Relaxed structures: GeSi4

In GeSi4, one Ge atom in 8 was replaced by P, As or Sb. All runs used one cell of 40 atoms, in which the atoms and the lattice relaxed.

GeSi4 (I41/a), relaxed in HSE06:
{"group": "I4_1/a", "origin": 2, "cell": {"a": 8.669, "c": 5.483}, "sites": [["Ge", "4a", 0, 0.25, 0.125], ["Si", "16f", 0.1014, 0.0483, 0.3797]]}

P substituting for Ge in GeSi4 (I41/a), 1 in 8, relaxed in r2SCAN:
{"group": "I-4", "cell": {"a": 12.229, "c": 10.924}, "sites": [["Ge", "2b", 0, 0, 0.5], ["Ge", "2c", 0, 0.5, 0.25], ["Ge", "2d", 0, 0.5, 0.75], ["Ge", "8g", 0.2473, 0.2493, 0.6267], ["P", "2a", 0, 0, 0], ["Si", "8g", 0.0495, 0.6508, 0.1219], ["Si", "8g", 0.0495, 0.1489, 0.8759], ["Si", "8g", 0.0502, 0.1517, 0.3731], ["Si", "8g", 0.0512, 0.6519, 0.6246], ["Si", "8g", 0.0962, 0.8004, 0.2457], ["Si", "8g", 0.0971, 0.3007, 0.4982], ["Si", "8g", 0.0992, 0.8015, 0.7494], ["Si", "8g", 0.1002, 0.2992, 0.9994]]}

P substituting for Ge in GeSi4 (I41/a), 1 in 8, relaxed in PBEsol:
{"group": "I-4", "cell": {"a": 12.209, "c": 10.905}, "sites": [["Ge", "2b", 0, 0, 0.5], ["Ge", "2c", 0, 0.5, 0.25], ["Ge", "2d", 0, 0.5, 0.75], ["Ge", "8g", 0.2469, 0.2491, 0.627], ["P", "2a", 0, 0, 0], ["Si", "8g", 0.0492, 0.6508, 0.1216], ["Si", "8g", 0.0495, 0.1486, 0.8762], ["Si", "8g", 0.0503, 0.1517, 0.373], ["Si", "8g", 0.0514, 0.6521, 0.6247], ["Si", "8g", 0.0959, 0.8005, 0.2452], ["Si", "8g", 0.0968, 0.3008, 0.4981], ["Si", "8g", 0.0991, 0.8016, 0.7495], ["Si", "8g", 0.1005, 0.299, 0.9993]]}

P substituting for Ge in GeSi4 (I41/a), 1 in 8, relaxed in r2SCAN+SOC:
{"group": "I-4", "cell": {"a": 12.229, "c": 10.924}, "sites": [["Ge", "2b", 0, 0, 0.5], ["Ge", "2c", 0, 0.5, 0.25], ["Ge", "2d", 0, 0.5, 0.75], ["Ge", "8g", 0.2473, 0.2493, 0.6267], ["P", "2a", 0, 0, 0], ["Si", "8g", 0.0495, 0.6508, 0.1219], ["Si", "8g", 0.0495, 0.1489, 0.8759], ["Si", "8g", 0.0502, 0.1517, 0.3731], ["Si", "8g", 0.0512, 0.6519, 0.6246], ["Si", "8g", 0.0962, 0.8004, 0.2457], ["Si", "8g", 0.0971, 0.3007, 0.4982], ["Si", "8g", 0.0992, 0.8015, 0.7494], ["Si", "8g", 0.1002, 0.2992, 0.9994]]}

P substituting for Ge in GeSi4 (I41/a), 1 in 8, relaxed in HSE06:
{"group": "I-4", "cell": {"a": 12.22, "c": 10.929}, "sites": [["Ge", "2b", 0, 0, 0.5], ["Ge", "2c", 0, 0.5, 0.25], ["Ge", "2d", 0, 0.5, 0.75], ["Ge", "8g", 0.2472, 0.2492, 0.6269], ["P", "2a", 0, 0, 0], ["Si", "8g", 0.0494, 0.6509, 0.1217], ["Si", "8g", 0.0494, 0.1486, 0.8758], ["Si", "8g", 0.0502, 0.1519, 0.373], ["Si", "8g", 0.0514, 0.6521, 0.6245], ["Si", "8g", 0.096, 0.8005, 0.2454], ["Si", "8g", 0.0968, 0.3008, 0.4981], ["Si", "8g", 0.0991, 0.8016, 0.7492], ["Si", "8g", 0.1002, 0.299, 0.9993]]}

As substituting for Ge in GeSi4 (I41/a), 1 in 8, relaxed in r2SCAN:
{"group": "I-4", "cell": {"a": 12.257, "c": 10.949}, "sites": [["As", "2a", 0, 0, 0], ["Ge", "2b", 0, 0, 0.5], ["Ge", "2c", 0, 0.5, 0.25], ["Ge", "2d", 0, 0.5, 0.75], ["Ge", "8g", 0.2486, 0.2497, 0.6256], ["Si", "8g", 0.0501, 0.651, 0.1224], ["Si", "8g", 0.0501, 0.1515, 0.3732], ["Si", "8g", 0.0503, 0.6516, 0.6236], ["Si", "8g", 0.051, 0.1538, 0.8712], ["Si", "8g", 0.0971, 0.7996, 0.2474], ["Si", "8g", 0.0978, 0.3003, 0.4979], ["Si", "8g", 0.0993, 0.3005, 0.9992], ["Si", "8g", 0.0996, 0.8006, 0.7478]]}

As substituting for Ge in GeSi4 (I41/a), 1 in 8, relaxed in PBEsol:
{"group": "I-4", "cell": {"a": 12.237, "c": 10.93}, "sites": [["As", "2a", 0, 0, 0], ["Ge", "2b", 0, 0, 0.5], ["Ge", "2c", 0, 0.5, 0.25], ["Ge", "2d", 0, 0.5, 0.75], ["Ge", "8g", 0.2484, 0.2497, 0.6257], ["Si", "8g", 0.05, 0.651, 0.1222], ["Si", "8g", 0.0501, 0.1516, 0.3731], ["Si", "8g", 0.0504, 0.6517, 0.6236], ["Si", "8g", 0.051, 0.1538, 0.8713], ["Si", "8g", 0.0969, 0.7995, 0.2471], ["Si", "8g", 0.0977, 0.3003, 0.4978], ["Si", "8g", 0.0995, 0.3004, 0.9992], ["Si", "8g", 0.0996, 0.8006, 0.7478]]}

As substituting for Ge in GeSi4 (I41/a), 1 in 8, relaxed in r2SCAN+SOC:
{"group": "I-4", "cell": {"a": 12.256, "c": 10.949}, "sites": [["As", "2a", 0, 0, 0], ["Ge", "2b", 0, 0, 0.5], ["Ge", "2c", 0, 0.5, 0.25], ["Ge", "2d", 0, 0.5, 0.75], ["Ge", "8g", 0.2486, 0.2497, 0.6256], ["Si", "8g", 0.0501, 0.651, 0.1224], ["Si", "8g", 0.0501, 0.1515, 0.3732], ["Si", "8g", 0.0503, 0.6516, 0.6236], ["Si", "8g", 0.051, 0.1538, 0.8712], ["Si", "8g", 0.0971, 0.7996, 0.2474], ["Si", "8g", 0.0979, 0.3003, 0.4979], ["Si", "8g", 0.0993, 0.3005, 0.9992], ["Si", "8g", 0.0996, 0.8006, 0.7478]]}

Sb substituting for Ge in GeSi4 (I41/a), 1 in 8, relaxed in r2SCAN:
{"group": "I-4", "cell": {"a": 12.304, "c": 10.992}, "sites": [["Ge", "2b", 0, 0, 0.5], ["Ge", "2c", 0, 0.5, 0.25], ["Ge", "2d", 0, 0.5, 0.75], ["Ge", "8g", 0.2492, 0.2494, 0.1235], ["Sb", "2a", 0, 0, 0], ["Si", "8g", 0.049, 0.651, 0.6219], ["Si", "8g", 0.0499, 0.1513, 0.3735], ["Si", "8g", 0.0512, 0.6512, 0.1232], ["Si", "8g", 0.0534, 0.1619, 0.8635], ["Si", "8g", 0.0979, 0.3027, 0.9989], ["Si", "8g", 0.0986, 0.7979, 0.2504], ["Si", "8g", 0.0989, 0.2997, 0.4974], ["Si", "8g", 0.1004, 0.799, 0.7451]]}

Sb substituting for Ge in GeSi4 (I41/a), 1 in 8, relaxed in PBEsol:
{"group": "I-4", "cell": {"a": 12.284, "c": 10.973}, "sites": [["Ge", "2b", 0, 0, 0.5], ["Ge", "2c", 0, 0.5, 0.25], ["Ge", "2d", 0, 0.5, 0.75], ["Ge", "8g", 0.2493, 0.2494, 0.1235], ["Sb", "2a", 0, 0, 0], ["Si", "8g", 0.049, 0.651, 0.6218], ["Si", "8g", 0.0499, 0.1513, 0.3734], ["Si", "8g", 0.0513, 0.6512, 0.123], ["Si", "8g", 0.0534, 0.1621, 0.8632], ["Si", "8g", 0.0978, 0.3027, 0.999], ["Si", "8g", 0.0985, 0.7978, 0.2502], ["Si", "8g", 0.0988, 0.2996, 0.4974], ["Si", "8g", 0.1006, 0.7989, 0.7449]]}

Sb substituting for Ge in GeSi4 (I41/a), 1 in 8, relaxed in r2SCAN+SOC:
{"group": "I-4", "cell": {"a": 12.304, "c": 10.992}, "sites": [["Ge", "2b", 0, 0, 0.5], ["Ge", "2c", 0, 0.5, 0.25], ["Ge", "2d", 0, 0.5, 0.75], ["Ge", "8g", 0.2492, 0.2494, 0.1235], ["Sb", "2a", 0, 0, 0], ["Si", "8g", 0.049, 0.651, 0.6219], ["Si", "8g", 0.0499, 0.1513, 0.3735], ["Si", "8g", 0.0512, 0.6512, 0.1232], ["Si", "8g", 0.0534, 0.1619, 0.8635], ["Si", "8g", 0.0979, 0.3027, 0.999], ["Si", "8g", 0.0986, 0.7979, 0.2504], ["Si", "8g", 0.0989, 0.2997, 0.4974], ["Si", "8g", 0.1004, 0.799, 0.7451]]}
